Relaxed structures: MgHg4SeTe4

Films of MgHg4SeTe4 with (010) faces were cut to different thicknesses. Each has the bulk's composition, and bare surfaces. Indices refer to the conventional cell of the ordered crystal (Imm2). On the tetragonal axes of the simpler crystal in which Mg and Hg aren't told apart, (010) is of the type {100}. The in-plane lattice was held at the bulk's, and all atoms relaxed.

The (010) surface of MgHg4SeTe4 (Imm2), 4.6 Å film, relaxed in r2SCAN:
20
Lattice="4.5946 0 0 0 31.9803 0 0 0 15.2789" pbc="T T F"
Te 0 1.312 5.97
Te 0 7.751 6.193
Te 0 26.987 6.185
Te 0 20.421 6.262
Se 0 14.308 6.647
Mg 2.297 0.238 7.03
Hg 2.297 6.549 7.247
Hg 2.297 25.829 7.286
Hg 2.297 19.28 7.39
Hg 2.297 13.241 7.484
Hg 0 29.231 7.795
Hg 0 3.29 7.888
Hg 0 9.838 7.993
Hg 0 22.539 8.032
Mg 0 16.228 8.249
Se 2.297 30.298 8.632
Te 2.297 4.431 9.017
Te 2.297 10.997 9.094
Te 2.297 23.741 9.086
Te 2.297 17.302 9.308

The (010) surface of MgHg4SeTe4 (Imm2), 4.6 Å film, relaxed in PBEsol:
20
Lattice="4.5569 0 0 0 31.6501 0 0 0 15.2789" pbc="T T F"
Te 0 1.228 5.856
Te 0 7.635 6.341
Te 0 20.043 6.29
Te 0 26.853 6.27
Se 0 14.272 6.504
Mg 2.278 0.247 7.032
Hg 2.278 6.417 7.347
Hg 2.278 25.638 7.279
Hg 2.278 13.229 7.364
Hg 2.278 18.951 7.452
Hg 0 3.126 7.827
Hg 0 22.242 7.932
Hg 0 29.054 7.915
Hg 0 9.813 8
Mg 0 16.072 8.247
Se 2.278 30.097 8.774
Te 2.278 23.46 8.938
Te 2.278 4.218 8.989
Te 2.278 11.028 9.009
Te 2.278 17.053 9.423

The (010) surface of MgHg4SeTe4 (Imm2), 6.8 Å film, relaxed in r2SCAN:
30
Lattice="4.5946 0 0 0 31.9803 0 0 0 17.5578" pbc="T T F"
Te 0 1.328 6.225
Te 0 27.471 6.24
Te 0 7.897 6.265
Te 0 20.865 6.265
Se 0 14.425 6.536
Mg 2.297 0.039 6.953
Hg 2.297 6.502 6.991
Hg 2.297 19.478 6.985
Hg 2.297 26.083 6.978
Hg 2.297 13.215 7.077
Hg 0 2.556 8.779
Te 2.297 4.361 8.779
Hg 0 9.18 8.779
Te 2.297 10.976 8.779
Mg 0 15.674 8.779
Te 2.297 17.334 8.779
Hg 0 22.148 8.779
Te 2.297 23.951 8.779
Hg 0 28.672 8.779
Se 2.297 30.271 8.779
Hg 2.297 13.215 10.481
Mg 2.297 0.039 10.605
Hg 2.297 6.502 10.567
Hg 2.297 19.478 10.573
Hg 2.297 26.083 10.58
Se 0 14.425 11.022
Te 0 1.328 11.333
Te 0 7.897 11.293
Te 0 20.865 11.293
Te 0 27.471 11.318

The (010) surface of MgHg4SeTe4 (Imm2), 6.8 Å film, relaxed in PBEsol:
30
Lattice="4.5569 0 0 0 31.6501 0 0 0 17.5578" pbc="T T F"
Te 0 1.358 6.233
Te 0 7.825 6.289
Te 0 20.645 6.286
Te 0 27.174 6.261
Se 0 14.269 6.516
Mg 2.278 0.056 6.978
Hg 2.278 6.441 7.011
Hg 2.278 19.27 7.003
Hg 2.278 25.798 6.995
Hg 2.278 13.083 7.089
Hg 0 2.544 8.779
Te 2.278 4.311 8.779
Hg 0 9.109 8.779
Te 2.278 10.861 8.779
Mg 0 15.479 8.779
Te 2.278 17.141 8.779
Hg 0 21.924 8.779
Te 2.278 23.681 8.779
Hg 0 28.374 8.779
Se 2.278 29.926 8.779
Hg 2.278 6.441 10.546
Hg 2.278 13.083 10.469
Mg 2.278 0.056 10.58
Hg 2.278 19.27 10.555
Hg 2.278 25.798 10.563
Se 0 14.269 11.042
Te 0 1.358 11.325
Te 0 7.825 11.268
Te 0 20.645 11.272
Te 0 27.174 11.297

The (010) surface of MgHg4SeTe4 (Imm2), 9.1 Å film, relaxed in r2SCAN:
40
Lattice="4.5946 0 0 0 31.9803 0 0 0 19.8367" pbc="T T F"
Te 0 7.711 5.933
Se 0 14.537 6.151
Te 0 20.853 6.198
Te 0 1.03 6.397
Te 0 27.412 6.559
Hg 2.297 13.412 6.783
Hg 2.297 6.497 6.985
Hg 2.297 19.524 7.089
Mg 2.297 0.017 7.521
Hg 2.297 26.079 7.45
Hg 0 9.536 8.008
Hg 0 2.955 8.395
Te 2.297 11.147 8.445
Mg 0 15.803 8.372
Hg 0 22.436 8.466
Te 2.297 17.356 8.789
Te 2.297 4.545 8.929
Hg 0 28.765 8.983
Te 2.297 23.945 9.203
Se 2.297 30.253 9.352
Se 0 14.263 10.484
Te 0 7.954 10.634
Hg 2.297 12.775 10.853
Te 0 20.535 10.908
Te 0 1.366 11.047
Hg 2.297 6.446 11.371
Hg 2.297 18.945 11.441
Te 0 27.137 11.391
Mg 2.297 31.794 11.465
Hg 2.297 25.526 11.828
Mg 0 16.007 12.316
Hg 0 10.089 12.386
Hg 0 3.534 12.747
Hg 0 22.487 12.851
Hg 0 29.402 13.053
Te 2.297 11.421 13.278
Te 2.297 17.02 13.44
Te 2.297 4.863 13.638
Se 2.297 30.527 13.685
Te 2.297 23.701 13.903

The (010) surface of MgHg4SeTe4 (Imm2), 9.1 Å film, relaxed in PBEsol:
40
Lattice="4.5569 0 0 0 31.6501 0 0 0 19.8367" pbc="T T F"
Te 0 7.676 5.971
Se 0 14.374 6.133
Te 0 20.656 6.262
Te 0 1.062 6.405
Te 0 27.145 6.577
Hg 2.278 13.261 6.797
Hg 2.278 6.455 6.972
Hg 2.278 19.329 7.114
Hg 2.278 25.822 7.441
Mg 2.278 0.06 7.57
Hg 0 9.398 8.13
Mg 0 15.61 8.366
Hg 0 2.897 8.463
Te 2.278 11.03 8.46
Hg 0 22.139 8.591
Te 2.278 17.175 8.812
Te 2.278 4.507 8.903
Hg 0 28.457 9.01
Te 2.278 23.703 9.19
Se 2.278 29.918 9.357
Se 0 14.093 10.479
Te 0 7.878 10.647
Hg 2.278 12.631 10.826
Te 0 20.332 10.934
Te 0 1.35 11.024
Hg 2.278 6.314 11.246
Hg 2.278 18.722 11.374
Te 0 26.855 11.377
Mg 2.278 31.435 11.47
Hg 2.278 25.224 11.707
Mg 0 15.886 12.267
Hg 0 9.997 12.396
Hg 0 3.504 12.722
Hg 0 22.28 12.865
Hg 0 29.086 13.04
Te 2.278 11.32 13.26
Te 2.278 16.887 13.432
Te 2.278 4.831 13.575
Se 2.278 30.199 13.704
Te 2.278 23.501 13.865
